Computed properties of RbZnLuBr6 (P312)

RbZnLuBr6 was modelled from RbCdInCl6 (P312) by replacing Cl by Br, then replacing Cd by Zn, then replacing In by Lu.

How was it computed?
The DFT code relaxed the cell in r2SCAN, with the DFT code's soft PAW datasets, plane waves to 500 eV, Gaussian smearing of 0.02 eV. A copy was also relaxed with the hybrid HSE06 and PBEsol.

Computing times, on virtual CPUs of a shared AMD EPYC server
Method | k-points | One run
r2SCAN | 5×5×4 | 68 s on 1 CPU
PBEsol | 5×5×4 | 37 s on 1 CPU
r2SCAN+D3(BJ)+SOC | 5×5×4 | 74 s on 2 CPUs
RS-DDH | 3×3×2 | 78 s on 1 CPU
HSE06 | 3×3×2 | 81 s on 1 CPU
One run is the wall time to compute the 9-atom cell from scratch, at fixed geometry with those k-points, plus any analysis of its bands, orbitals and charges, which differs between methods. One run of RS-DDH leaves out the run for its permittivity. Semilocal runs correct the energies, forces and stresses of HSE06 for a coarse k-mesh, and a single run's time leaves them out.

The formation energy's elemental references include the Br2 molecule. The HSE06 k-mesh is coarse, which can put its gap about 0.05 eV off.

What does the calculation predict?
Property | r2SCAN | HSE06 | PBEsol
Band gap (eV) | 3.97 | 4.62 | 3.35
Formation energy (eV/atom) | −1.822 | −1.724 | −1.618
Volume per atom (Å³) | 35.77 | 36.59 | 34.85
Mean static permittivity | 7.6 | n/a | 8.0
Bulk modulus (GPa) | n/a | 14 | 15
Harmonic-mean electron mass (m_e) | 0.632 | 0.547 | 0.538

In r2SCAN the gap is nearly direct; the valence edge is mainly Br p; the conduction edge is mainly Zn s and Lu d. The hybrid RS-DDH in a DFT program disagrees on the band gap, giving 6.00 eV.

What is known of its stability?
At 0 K, r2SCAN finds no imaginary vibration at the zone centre.

Where are the atoms?
The crystal is trigonal (P312). Its primitive cell in extended XYZ format, in Å:
9
Lattice="6.9481 0 0 -3.4741 6.0173 0 0 0 7.7001" pbc="T T T"
Br -0.916 5.945 5.391
Br -1.216 2.251 5.391
Br 2.132 3.839 5.391
Br -2.132 3.839 2.309
Br 0.916 5.945 2.309
Br 1.216 2.251 2.309
Rb 0 0 0
Zn 0 4.012 3.85
Lu 3.474 2.006 3.85